Relaxed structures: Sn3N4

Biaxial strain was applied to Sn3N4 in the (11-20) plane. Positive strain is tensile. The atoms and the rest of the lattice relaxed, so that the only stress is the imposed one.

Sn3N4 (P63/m), -2% biaxial strain in the (11-20) plane, relaxed in PBE (VASP):
{"group": "P2_1/m", "cell": {"a": 8.843, "b": 3.402, "c": 8.863, "beta": 117.95}, "sites": [["N", "2e", 0.0157, 0.75, 0.3381], ["N", "2e", 0.3013, 0.75, 0.9891], ["N", "2e", 0.3337, 0.25, 0.674], ["N", "2e", 0.335, 0.25, 0.3258], ["Sn", "2e", 0.1605, 0.25, 0.4201], ["Sn", "2e", 0.2401, 0.25, 0.8454], ["Sn", "2e", 0.4104, 0.75, 0.2537]]}

Sn3N4 (P63/m), -1% biaxial strain in the (11-20) plane, relaxed in PBE (VASP):
{"group": "P2_1/m", "cell": {"a": 8.896, "b": 3.436, "c": 8.897, "beta": 118.96}, "sites": [["N", "2e", 0.0166, 0.75, 0.3335], ["N", "2e", 0.3076, 0.75, 0.986], ["N", "2e", 0.3328, 0.25, 0.3194], ["N", "2e", 0.3332, 0.25, 0.67], ["Sn", "2e", 0.16, 0.25, 0.4132], ["Sn", "2e", 0.244, 0.25, 0.843], ["Sn", "2e", 0.4094, 0.75, 0.2511]]}

Sn3N4 (P63/m), +1% biaxial strain in the (11-20) plane, relaxed in PBE (VASP):
{"group": "P2_1/m", "cell": {"a": 8.833, "b": 3.506, "c": 8.978, "beta": 119.43}, "sites": [["N", "2e", 0.0193, 0.25, 0.3378], ["N", "2e", 0.3059, 0.25, 0.98], ["N", "2e", 0.3253, 0.75, 0.3089], ["N", "2e", 0.3368, 0.75, 0.6703], ["Sn", "2e", 0.1612, 0.75, 0.4136], ["Sn", "2e", 0.2447, 0.75, 0.8401], ["Sn", "2e", 0.401, 0.25, 0.2432]]}

Sn3N4 (P63/m), +2% biaxial strain in the (11-20) plane, relaxed in PBE (VASP):
{"group": "P2_1/m", "cell": {"a": 8.714, "b": 3.541, "c": 9.006, "beta": 118.75}, "sites": [["N", "2e", 0.0208, 0.25, 0.3462], ["N", "2e", 0.2984, 0.25, 0.9774], ["N", "2e", 0.32, 0.75, 0.3054], ["N", "2e", 0.3405, 0.75, 0.6743], ["Sn", "2e", 0.1624, 0.75, 0.4208], ["Sn", "2e", 0.2414, 0.75, 0.84], ["Sn", "2e", 0.3945, 0.25, 0.2391]]}

Sn3N4 (P63/m), +2% biaxial strain in the (11-20) plane, other dimensions held, relaxed in PBE (VASP):
{"group": "P2_1/m", "cell": {"a": 8.939, "b": 3.541, "c": 9.074, "beta": 119.51}, "sites": [["N", "2e", 0.0229, 0.75, 0.695], ["N", "2e", 0.3115, 0.75, 0.3366], ["N", "2e", 0.3283, 0.25, 0.0251], ["N", "2e", 0.3338, 0.25, 0.6693], ["Sn", "2e", 0.1639, 0.25, 0.7622], ["Sn", "2e", 0.2447, 0.25, 0.4112], ["Sn", "2e", 0.4043, 0.75, 0.1651]]}
